Relaxed structures: V5MoFe4

Films of V5MoFe4 with (110) faces were cut to different thicknesses. Each has the bulk's composition, and bare surfaces. The in-plane lattice was held at the bulk's, and all atoms relaxed.

V5MoFe4 (P4/mmm), spin-polarized, relaxed in PBEsol:
{"group": "P4/mmm", "cell": {"a": 2.91, "c": 14.143}, "sites": [["Fe", "2h", 0.5, 0.5, 0.0971], ["Fe", "2h", 0.5, 0.5, 0.2908], ["Mo", "1d", 0.5, 0.5, 0.5], ["V", "1a", 0, 0, 0], ["V", "2g", 0, 0, 0.1943], ["V", "2g", 0, 0, 0.3923]]}

The (110) surface of V5MoFe4 (P4/mmm), 4.1 Å film, spin-polarized, relaxed in r2SCAN (doubtful):
20
Lattice="14.7433 0 0 0 4.2161 0 0 0 15.0576" pbc="T T F"
Mo 7.372 0 6.457
V 0 2.108 6.501
V 2.928 2.108 6.503
V 5.878 2.108 6.536
V 8.865 2.108 6.536
V 11.816 2.108 6.503
Fe 1.472 0 6.627
Fe 4.401 0 6.623
Fe 10.343 0 6.623
Fe 13.272 0 6.627
Fe 1.472 2.108 8.431
Fe 4.401 2.108 8.435
Fe 10.343 2.108 8.435
Fe 13.272 2.108 8.431
V 5.878 0 8.522
V 8.865 0 8.522
V 0 0 8.556
V 2.928 0 8.555
V 11.816 0 8.555
Mo 7.372 2.108 8.601

The (110) surface of V5MoFe4 (P4/mmm), 4.1 Å film, spin-polarized, relaxed in PBEsol:
20
Lattice="14.1427 0 0 0 4.1154 0 0 0 15.0576" pbc="T T F"
Mo 7.071 0 6.489
V 0 2.058 6.539
V 2.775 2.058 6.531
V 11.367 2.058 6.531
V 5.575 2.058 6.559
V 8.568 2.058 6.559
Fe 1.379 0 6.733
Fe 4.137 0 6.725
Fe 10.005 0 6.725
Fe 12.764 0 6.733
Fe 1.379 2.058 8.325
Fe 4.137 2.058 8.333
Fe 10.005 2.058 8.333
Fe 12.764 2.058 8.325
V 0 0 8.519
V 2.775 0 8.526
V 5.575 0 8.498
V 8.568 0 8.498
V 11.367 0 8.526
Mo 7.071 2.058 8.569

The (110) surface of V5MoFe4 (P4/mmm), 6.2 Å film, spin-polarized, relaxed in r2SCAN (doubtful):
30
Lattice="14.7433 0 0 0 4.2161 0 0 0 17.1153" pbc="T T F"
Mo 7.372 0 6.355
V 0 2.108 6.515
V 2.939 2.108 6.514
V 5.848 2.108 6.466
V 8.895 2.108 6.466
V 11.805 2.108 6.514
Fe 1.478 0 6.563
Fe 4.405 0 6.555
Fe 10.338 0 6.555
Fe 13.265 0 6.563
V 0 0 8.558
V 2.936 0 8.558
V 5.892 0 8.558
V 8.851 0 8.558
V 11.807 0 8.558
Fe 1.484 2.108 8.558
Fe 4.416 2.108 8.558
Mo 7.372 2.108 8.558
Fe 10.327 2.108 8.558
Fe 13.259 2.108 8.558
Fe 1.478 0 10.552
Fe 4.405 0 10.56
Fe 10.338 0 10.56
Fe 13.265 0 10.552
V 0 2.108 10.6
V 2.939 2.108 10.601
V 5.848 2.108 10.649
V 8.895 2.108 10.649
V 11.805 2.108 10.601
Mo 7.372 0 10.761

The (110) surface of V5MoFe4 (P4/mmm), 6.2 Å film, spin-polarized, relaxed in PBEsol:
30
Lattice="14.1427 0 0 0 4.1154 0 0 0 17.1153" pbc="T T F"
Mo 7.071 0 6.381
V 0 2.058 6.529
V 2.788 2.058 6.523
V 5.555 2.058 6.516
V 8.588 2.058 6.516
V 11.355 2.058 6.523
Fe 1.386 0 6.738
Fe 4.152 0 6.727
Fe 9.99 0 6.727
Fe 12.757 0 6.738
V 0 0 8.558
V 2.768 0 8.558
V 5.579 0 8.558
V 8.564 0 8.558
V 11.375 0 8.558
Fe 1.363 2.058 8.558
Fe 4.096 2.058 8.558
Mo 7.071 2.058 8.558
Fe 10.047 2.058 8.558
Fe 12.78 2.058 8.558
Fe 1.386 0 10.377
Fe 4.152 0 10.388
Fe 9.99 0 10.388
Fe 12.757 0 10.377
V 0 2.058 10.587
V 2.788 2.058 10.593
V 5.555 2.058 10.6
V 8.588 2.058 10.6
V 11.355 2.058 10.593
Mo 7.071 0 10.734

The (110) surface of V5MoFe4 (P4/mmm), 8.2 Å film, spin-polarized, relaxed in r2SCAN (doubtful):
40
Lattice="14.7433 0 0 0 4.2161 0 0 0 19.1729" pbc="T T F"
Mo 7.372 0 6.295
V 5.844 2.108 6.422
V 8.9 2.108 6.422
Fe 4.395 0 6.525
Fe 10.348 0 6.525
V 0 2.108 6.495
V 2.926 2.108 6.501
V 11.818 2.108 6.501
Fe 1.47 0 6.562
Fe 13.273 0 6.562
V 0 0 8.547
V 5.878 0 8.492
V 8.865 0 8.492
Fe 1.487 2.108 8.539
Fe 4.417 2.108 8.535
Mo 7.372 2.108 8.49
Fe 10.327 2.108 8.535
Fe 13.256 2.108 8.539
V 2.942 0 8.557
V 11.802 0 8.557
Fe 1.487 0 10.634
Fe 4.417 0 10.638
Fe 10.327 0 10.638
Fe 13.256 0 10.634
V 0 2.108 10.626
V 2.942 2.108 10.616
V 11.802 2.108 10.616
Mo 7.372 0 10.683
V 5.878 2.108 10.681
V 8.865 2.108 10.681
Fe 1.47 2.108 12.611
Fe 4.395 2.108 12.648
Fe 10.348 2.108 12.648
Fe 13.273 2.108 12.611
V 0 0 12.678
V 2.926 0 12.672
V 11.818 0 12.672
V 5.844 0 12.751
V 8.9 0 12.751
Mo 7.372 2.108 12.878

The (110) surface of V5MoFe4 (P4/mmm), 8.2 Å film, spin-polarized, relaxed in PBEsol:
40
Lattice="14.1427 0 0 0 4.1154 0 0 0 19.1729" pbc="T T F"
Mo 7.071 0 6.36
V 5.556 2.058 6.486
V 8.587 2.058 6.486
V 0 2.058 6.553
V 2.778 2.058 6.55
V 11.365 2.058 6.55
Fe 1.379 0 6.795
Fe 4.13 0 6.755
Fe 10.013 0 6.755
Fe 12.764 0 6.795
V 5.591 0 8.502
V 8.552 0 8.502
Mo 7.071 2.058 8.506
V 0 0 8.559
V 2.794 0 8.559
V 11.349 0 8.559
Fe 1.371 2.058 8.579
Fe 4.116 2.058 8.582
Fe 10.027 2.058 8.582
Fe 12.772 2.058 8.579
Fe 1.371 0 10.594
Fe 4.116 0 10.591
Fe 10.027 0 10.591
Fe 12.772 0 10.594
V 0 2.058 10.614
V 2.794 2.058 10.614
V 11.349 2.058 10.614
Mo 7.071 0 10.667
V 5.591 2.058 10.671
V 8.552 2.058 10.671
Fe 1.379 2.058 12.378
Fe 4.13 2.058 12.418
Fe 10.013 2.058 12.418
Fe 12.764 2.058 12.378
V 0 0 12.62
V 2.778 0 12.623
V 11.365 0 12.623
V 5.556 0 12.687
V 8.587 0 12.687
Mo 7.071 2.058 12.813
